Relaxed structures: LiPd2Sn

The outermost plane of Sn on both faces of a (110) film of LiPd2Sn was replaced by Zn, Ga or Hf. The film has 16 atoms in its cell. They relaxed, at the in-plane lattice that an earlier step gave it.

A (110) film of LiPd2Sn, about 9 Å thick, relaxed in PBE (VASP):
16
Lattice="4.4912 0 0 0 6.3515 0 0 0 19.7369" pbc="T T F"
Li 2.246 0 6.381
Sn 2.246 3.176 6.365
Pd 0 1.724 6.713
Pd 0 4.627 6.713
Sn 0 0 8.746
Pd 2.246 1.619 8.719
Pd 2.246 4.732 8.719
Li 0 3.176 8.851
Li 2.246 0 10.886
Pd 0 1.557 11.017
Sn 2.246 3.176 10.991
Pd 0 4.795 11.017
Pd 2.246 1.452 13.024
Pd 2.246 4.9 13.024
Sn 0 0 13.372
Li 0 3.176 13.356

A (110) film of LiPd2Sn, about 9 Å thick, relaxed in AM05 (SIESTA):
16
Lattice="4.4912 0 0 0 6.3515 0 0 0 19.7369" pbc="T T F"
Li 2.246 0 6.441
Sn 2.246 3.176 6.438
Pd 0 1.753 6.803
Pd 0 4.599 6.803
Pd 2.246 1.607 8.734
Pd 2.246 4.744 8.734
Sn 0 0 8.782
Li 0 3.176 8.891
Li 2.246 0 10.846
Pd 0 1.568 11.003
Sn 2.246 3.176 10.955
Pd 0 4.783 11.003
Pd 2.246 1.423 12.934
Pd 2.246 4.929 12.934
Sn 0 0 13.299
Li 0 3.176 13.296

A (110) film of LiPd2Sn, about 9 Å thick, with Zn for the outermost Sn, relaxed in PBE (VASP):
16
Lattice="4.4912 0 0 0 6.3515 0 0 0 20.008" pbc="T T F"
Li 2.246 0 6.521
Zn 2.246 3.176 6.754
Pd 0 1.767 6.912
Pd 0 4.585 6.912
Pd 2.246 1.574 8.849
Pd 2.246 4.777 8.849
Sn 0 0 8.926
Li 0 3.176 9.017
Li 2.246 0 10.991
Sn 2.246 3.176 11.082
Pd 0 1.601 11.159
Pd 0 4.75 11.159
Pd 2.246 1.409 13.096
Pd 2.246 4.943 13.096
Zn 0 0 13.254
Li 0 3.176 13.487

A (110) film of LiPd2Sn, about 9 Å thick, with Zn for the outermost Sn, relaxed in AM05 (SIESTA):
16
Lattice="4.4912 0 0 0 6.3515 0 0 0 20.008" pbc="T T F"
Li 2.246 0 6.576
Zn 2.246 3.176 6.879
Pd 0 1.804 7.002
Pd 0 4.547 7.002
Sn 0 0 8.949
Pd 2.246 1.561 8.873
Pd 2.246 4.79 8.873
Li 0 3.176 9.051
Li 2.246 0 10.957
Pd 0 1.615 11.135
Sn 2.246 3.176 11.059
Pd 0 4.737 11.135
Pd 2.246 1.371 13.006
Pd 2.246 4.98 13.006
Zn 0 0 13.129
Li 0 3.176 13.432

A (110) film of LiPd2Sn, about 9 Å thick, with Ga for the outermost Sn, relaxed in PBE (VASP):
16
Lattice="4.4912 0 0 0 6.3515 0 0 0 20.008" pbc="T T F"
Li 2.246 0 6.541
Ga 2.246 3.176 6.78
Pd 0 1.791 6.887
Pd 0 4.561 6.887
Sn 0 0 8.862
Pd 2.246 1.599 8.878
Pd 2.246 4.753 8.878
Li 0 3.176 9.003
Li 2.246 0 11.005
Pd 0 1.577 11.13
Sn 2.246 3.176 11.146
Pd 0 4.775 11.13
Pd 2.246 1.385 13.121
Pd 2.246 4.967 13.121
Ga 0 0 13.228
Li 0 3.176 13.466

A (110) film of LiPd2Sn, about 9 Å thick, with Ga for the outermost Sn, relaxed in AM05 (SIESTA):
16
Lattice="4.4912 0 0 0 6.3515 0 0 0 20.008" pbc="T T F"
Li 2.246 0 6.596
Ga 2.246 3.176 6.865
Pd 0 1.819 6.981
Pd 0 4.533 6.981
Sn 0 0 8.903
Pd 2.246 1.589 8.892
Pd 2.246 4.762 8.892
Li 0 3.176 9.05
Li 2.246 0 10.958
Pd 0 1.587 11.116
Sn 2.246 3.176 11.105
Pd 0 4.765 11.116
Pd 2.246 1.357 13.027
Pd 2.246 4.994 13.027
Ga 0 0 13.143
Li 0 3.176 13.412

A (110) film of LiPd2Sn, about 9 Å thick, with Hf for the outermost Sn, relaxed in PBE (VASP):
16
Lattice="4.4912 0 0 0 6.3515 0 0 0 20.008" pbc="T T F"
Li 2.246 0 6.408
Hf 2.246 3.176 6.674
Pd 0 1.646 6.766
Pd 0 4.706 6.766
Pd 2.246 1.628 8.794
Pd 2.246 4.724 8.794
Sn 0 0 8.919
Li 0 3.176 8.932
Li 2.246 0 11.076
Sn 2.246 3.176 11.089
Pd 0 1.548 11.214
Pd 0 4.803 11.214
Pd 2.246 1.53 13.242
Pd 2.246 4.822 13.242
Hf 0 0 13.334
Li 0 3.176 13.6

A (110) film of LiPd2Sn, about 9 Å thick, with Hf for the outermost Sn, relaxed in AM05 (SIESTA):
16
Lattice="4.4912 0 0 0 6.3515 0 0 0 20.008" pbc="T T F"
Li 2.246 0 6.508
Pd 0 1.705 6.846
Hf 2.246 3.176 6.767
Pd 0 4.646 6.846
Pd 2.246 1.624 8.836
Pd 2.246 4.727 8.836
Sn 0 0 8.909
Li 0 3.176 8.979
Li 2.246 0 11.029
Sn 2.246 3.176 11.099
Pd 0 1.551 11.172
Pd 0 4.8 11.172
Hf 0 0 13.241
Pd 2.246 1.47 13.162
Pd 2.246 4.881 13.162
Li 0 3.176 13.5
